Relaxed structures: Hf2InC

In Hf2InC, one In atom in 8 was replaced by Zn, Ag or Hg. All runs used one cell of 32 atoms, in which the atoms and the lattice relaxed.

Hf2InC (P63/mmc), relaxed in PBEsol (VASP):
{"group": "P6_3/mmc", "cell": {"a": 3.287, "c": 14.698}, "sites": [["C", "2a", 0, 0, 0], ["Hf", "4f", "1/3", "2/3", 0.5823], ["In", "2c", "1/3", "2/3", 0.25]]}

Zn substituting for In in Hf2InC (P63/mmc), 1 in 8, relaxed in PBEsol (VASP):
{"group": "P-6m2", "cell": {"a": 6.557, "c": 14.67}, "sites": [["C", "2i", "2/3", "1/3", 0.2476], ["C", "6n", 0.1666, 0.3331, 0.2492], ["Hf", "2g", 0, 0, 0.332], ["Hf", "2h", "1/3", "2/3", 0.1671], ["Hf", "6n", 0.3296, 0.1648, 0.1655], ["Hf", "6n", 0.5005, 0.0009, 0.3312], ["In", "1d", "1/3", "2/3", 0.5], ["In", "3j", 0.0021, 0.501, 0], ["In", "3k", 0.3337, 0.1668, 0.5], ["Zn", "1a", 0, 0, 0]]}

Ag substituting for In in Hf2InC (P63/mmc), 1 in 8, relaxed in PBEsol (VASP):
{"group": "P-6m2", "cell": {"a": 6.553, "c": 14.732}, "sites": [["Ag", "1a", 0, 0, 0], ["C", "2i", "2/3", "1/3", 0.2488], ["C", "6n", 0.1665, 0.3331, 0.2501], ["Hf", "2g", 0, 0, 0.3327], ["Hf", "2h", "1/3", "2/3", 0.1681], ["Hf", "6n", 0.3303, 0.1652, 0.167], ["Hf", "6n", 0.5002, 0.0004, 0.332], ["In", "1d", "1/3", "2/3", 0.5], ["In", "3j", 0.0056, 0.5028, 0], ["In", "3k", 0.3336, 0.1668, 0.5]]}

Hg substituting for In in Hf2InC (P63/mmc), 1 in 8, relaxed in PBEsol (VASP):
{"group": "P-6m2", "cell": {"a": 6.567, "c": 14.71}, "sites": [["C", "2i", "2/3", "1/3", 0.2491], ["C", "6n", 0.1666, 0.3332, 0.2498], ["Hf", "2g", 0, 0, 0.3324], ["Hf", "2h", "1/3", "2/3", 0.168], ["Hf", "6n", 0.3315, 0.1658, 0.1672], ["Hf", "6n", 0.5002, 0.0004, 0.3319], ["Hg", "1a", 0, 0, 0], ["In", "1d", "1/3", "2/3", 0.5], ["In", "3j", 0.0035, 0.5017, 0], ["In", "3k", 0.3334, 0.1667, 0.5]]}
